Relaxed structures: Mg2GeHgO4

In Mg2GeHgO4, every Ge atom was replaced by Ca, Cu or Sn. Each began in the structure of Mg2GeHgO4, and the atoms and the lattice relaxed within its symmetry.

Mg2GeHgO4 (R3m), unstable to distortion according to a learned potential, relaxed in PBE+D3(BJ):
{"group": "R3m", "cell": {"a": 3.074, "c": 36.58}, "sites": [["Ge", "3a", 0, 0, 0.764], ["Hg", "3a", 0, 0, 0.9868], ["Mg", "3a", 0, 0, 0.2423], ["Mg", "3a", 0, 0, 0.5079], ["O", "3a", 0, 0, 0.1301], ["O", "3a", 0, 0, 0.4073], ["O", "3a", 0, 0, 0.5973], ["O", "3a", 0, 0, 0.8643]]}

Mg2SnHgO4 (R3m), held on the lattice of Mg2GeHgO4, relaxed in PBE+D3(BJ):
{"group": "R3m", "cell": {"a": 3.074, "c": 36.588}, "sites": [["Hg", "3a", 0, 0, 0.9874], ["Mg", "3a", 0, 0, 0.2438], ["Mg", "3a", 0, 0, 0.5104], ["O", "3a", 0, 0, 0.1326], ["O", "3a", 0, 0, 0.3998], ["O", "3a", 0, 0, 0.598], ["O", "3a", 0, 0, 0.8657], ["Sn", "3a", 0, 0, 0.7623]]}
